Relaxed structures: LiMgBN2

In LiMgBN2, every Mg atom was replaced by Ca, Zn or Cd. Each began in the structure of LiMgBN2, and the atoms and the lattice relaxed within its symmetry.

LiMgBN2 (I-4m2), relaxed in HSE06 (our DFT code):
{"group": "I-4m2", "cell": {"a": 3.77, "c": 8.86}, "sites": [["B", "2d", 0, 0.5, 0.75], ["Li", "2a", 0, 0, 0], ["Mg", "2b", 0, 0, 0.5], ["N", "4f", 0, 0.5, 0.5995]]}

LiMgBN2 (I-4m2), relaxed in AM05+U (VASP):
{"group": "I-4m2", "cell": {"a": 3.795, "c": 8.854}, "sites": [["B", "2d", 0, 0.5, 0.75], ["Li", "2a", 0, 0, 0], ["Mg", "2b", 0, 0, 0.5], ["N", "4f", 0, 0.5, 0.5983]]}

LiMgBN2 (I-4m2), relaxed in r2SCAN+rVV10 (VASP):
{"group": "I-4m2", "cell": {"a": 3.753, "c": 8.871}, "sites": [["B", "2d", 0, 0.5, 0.75], ["Li", "2a", 0, 0, 0], ["Mg", "2b", 0, 0, 0.5], ["N", "4f", 0, 0.5, 0.5993]]}

LiMgBN2 (I-4m2), relaxed in HSEsol (VASP):
{"group": "I-4m2", "cell": {"a": 3.746, "c": 8.841}, "sites": [["B", "2d", 0, 0.5, 0.75], ["Li", "2a", 0, 0, 0], ["Mg", "2b", 0, 0, 0.5], ["N", "4f", 0, 0.5, 0.5993]]}

LiMgBN2 (I-4m2), relaxed in LDA (SIESTA):
{"group": "I-4m2", "cell": {"a": 3.765, "c": 8.824}, "sites": [["B", "2d", 0, 0.5, 0.75], ["Li", "2a", 0, 0, 0], ["Mg", "2b", 0, 0, 0.5], ["N", "4f", 0, 0.5, 0.5969]]}

LiCaBN2 (I-4m2), unstable to distortion according to a learned potential, relaxed in r2SCAN (our DFT code):
{"group": "I-4m2", "cell": {"a": 4.251, "c": 8.93}, "sites": [["B", "2d", 0, 0.5, 0.75], ["Ca", "2b", 0, 0, 0.5], ["Li", "2a", 0, 0, 0], ["N", "4f", 0, 0.5, 0.5999]]}

LiCaBN2 (I-4m2), unstable to distortion according to a learned potential, relaxed in AM05+U (VASP):
{"group": "I-4m2", "cell": {"a": 4.243, "c": 8.93}, "sites": [["B", "2d", 0, 0.5, 0.75], ["Ca", "2b", 0, 0, 0.5], ["Li", "2a", 0, 0, 0], ["N", "4f", 0, 0.5, 0.5991]]}

LiCaBN2 (I-4m2), unstable to distortion according to a learned potential, relaxed in r2SCAN+rVV10 (VASP):
{"group": "I-4m2", "cell": {"a": 4.246, "c": 8.936}, "sites": [["B", "2d", 0, 0.5, 0.75], ["Ca", "2b", 0, 0, 0.5], ["Li", "2a", 0, 0, 0], ["N", "4f", 0, 0.5, 0.6]]}

LiCaBN2 (I-4m2), unstable to distortion according to a learned potential, relaxed in LDA (SIESTA):
{"group": "I-4m2", "cell": {"a": 4.2, "c": 8.827}, "sites": [["B", "2d", 0, 0.5, 0.75], ["Ca", "2b", 0, 0, 0.5], ["Li", "2a", 0, 0, 0], ["N", "4f", 0, 0.5, 0.5965]]}

LiZnBN2 (I-4m2), relaxed in PBEsol (our DFT code):
{"group": "I-4m2", "cell": {"a": 3.633, "c": 9.033}, "sites": [["B", "2d", 0, 0.5, 0.75], ["Li", "2a", 0, 0, 0], ["N", "4f", 0, 0.5, 0.6015], ["Zn", "2b", 0, 0, 0.5]]}

LiZnBN2 (I-4m2), relaxed in r2SCAN (our DFT code):
{"group": "I-4m2", "cell": {"a": 3.647, "c": 9.015}, "sites": [["B", "2d", 0, 0.5, 0.75], ["Li", "2a", 0, 0, 0], ["N", "4f", 0, 0.5, 0.6019], ["Zn", "2b", 0, 0, 0.5]]}

LiZnBN2 (I-4m2), relaxed in AM05+U (VASP):
{"group": "I-4m2", "cell": {"a": 3.583, "c": 8.94}, "sites": [["B", "2d", 0, 0.5, 0.75], ["Li", "2a", 0, 0, 0], ["N", "4f", 0, 0.5, 0.6], ["Zn", "2b", 0, 0, 0.5]]}

LiZnBN2 (I-4m2), relaxed in r2SCAN+rVV10 (VASP):
{"group": "I-4m2", "cell": {"a": 3.634, "c": 9.036}, "sites": [["B", "2d", 0, 0.5, 0.75], ["Li", "2a", 0, 0, 0], ["N", "4f", 0, 0.5, 0.6023], ["Zn", "2b", 0, 0, 0.5]]}

LiZnBN2 (I-4m2), relaxed in LDA (SIESTA):
{"group": "I-4m2", "cell": {"a": 3.584, "c": 9.05}, "sites": [["B", "2d", 0, 0.5, 0.75], ["Li", "2a", 0, 0, 0], ["N", "4f", 0, 0.5, 0.601], ["Zn", "2b", 0, 0, 0.5]]}

LiCdBN2 (I-4m2), relaxed in PBEsol (our DFT code):
{"group": "I-4m2", "cell": {"a": 3.982, "c": 9.173}, "sites": [["B", "2d", 0, 0.5, 0.75], ["Cd", "2b", 0, 0, 0.5], ["Li", "2a", 0, 0, 0], ["N", "4f", 0, 0.5, 0.6035]]}

LiCdBN2 (I-4m2), relaxed in r2SCAN (our DFT code):
{"group": "I-4m2", "cell": {"a": 4.014, "c": 9.15}, "sites": [["B", "2d", 0, 0.5, 0.75], ["Cd", "2b", 0, 0, 0.5], ["Li", "2a", 0, 0, 0], ["N", "4f", 0, 0.5, 0.6037]]}

LiCdBN2 (I-4m2), relaxed in AM05+U (VASP):
{"group": "I-4m2", "cell": {"a": 4.008, "c": 9.197}, "sites": [["B", "2d", 0, 0.5, 0.75], ["Cd", "2b", 0, 0, 0.5], ["Li", "2a", 0, 0, 0], ["N", "4f", 0, 0.5, 0.6038]]}

LiCdBN2 (I-4m2), relaxed in r2SCAN+rVV10 (VASP):
{"group": "I-4m2", "cell": {"a": 4.003, "c": 9.185}, "sites": [["B", "2d", 0, 0.5, 0.75], ["Cd", "2b", 0, 0, 0.5], ["Li", "2a", 0, 0, 0], ["N", "4f", 0, 0.5, 0.6043]]}

LiCdBN2 (I-4m2), relaxed in HSEsol (VASP):
{"group": "I-4m2", "cell": {"a": 3.975, "c": 9.156}, "sites": [["B", "2d", 0, 0.5, 0.75], ["Cd", "2b", 0, 0, 0.5], ["Li", "2a", 0, 0, 0], ["N", "4f", 0, 0.5, 0.6043]]}

LiCdBN2 (I-4m2), relaxed in LDA (SIESTA):
{"group": "I-4m2", "cell": {"a": 3.937, "c": 9.198}, "sites": [["B", "2d", 0, 0.5, 0.75], ["Cd", "2b", 0, 0, 0.5], ["Li", "2a", 0, 0, 0], ["N", "4f", 0, 0.5, 0.603]]}

LiCdBN2 (I-4m2), held on the lattice of LiMgBN2, relaxed in HSE06 (our DFT code):
{"group": "I-4m2", "cell": {"a": 3.77, "c": 8.86}, "sites": [["B", "2d", 0, 0.5, 0.75], ["Cd", "2b", 0, 0, 0.5], ["Li", "2a", 0, 0, 0], ["N", "4f", 0, 0.5, 0.6025]]}

LiCdBN2 (I-4m2), held on the lattice of LiMgBN2, relaxed in PBEsol (our DFT code):
{"group": "I-4m2", "cell": {"a": 3.778, "c": 8.849}, "sites": [["B", "2d", 0, 0.5, 0.75], ["Cd", "2b", 0, 0, 0.5], ["Li", "2a", 0, 0, 0], ["N", "4f", 0, 0.5, 0.6011]]}

LiCdBN2 (I-4m2), held on the lattice of LiMgBN2, relaxed in r2SCAN (our DFT code):
{"group": "I-4m2", "cell": {"a": 3.77, "c": 8.86}, "sites": [["B", "2d", 0, 0.5, 0.75], ["Cd", "2b", 0, 0, 0.5], ["Li", "2a", 0, 0, 0], ["N", "4f", 0, 0.5, 0.6022]]}

LiCdBN2 (I-4m2), held on the lattice of LiMgBN2, relaxed in AM05+U (VASP):
{"group": "I-4m2", "cell": {"a": 3.794, "c": 8.855}, "sites": [["B", "2d", 0, 0.5, 0.75], ["Cd", "2b", 0, 0, 0.5], ["Li", "2a", 0, 0, 0], ["N", "4f", 0, 0.5, 0.6013]]}

LiCdBN2 (I-4m2), held on the lattice of LiMgBN2, relaxed in r2SCAN+rVV10 (VASP):
{"group": "I-4m2", "cell": {"a": 3.753, "c": 8.871}, "sites": [["B", "2d", 0, 0.5, 0.75], ["Cd", "2b", 0, 0, 0.5], ["Li", "2a", 0, 0, 0], ["N", "4f", 0, 0.5, 0.6028]]}

LiCdBN2 (I-4m2), held on the lattice of LiMgBN2, relaxed in LDA (SIESTA):
{"group": "I-4m2", "cell": {"a": 3.765, "c": 8.824}, "sites": [["B", "2d", 0, 0.5, 0.75], ["Cd", "2b", 0, 0, 0.5], ["Li", "2a", 0, 0, 0], ["N", "4f", 0, 0.5, 0.5999]]}
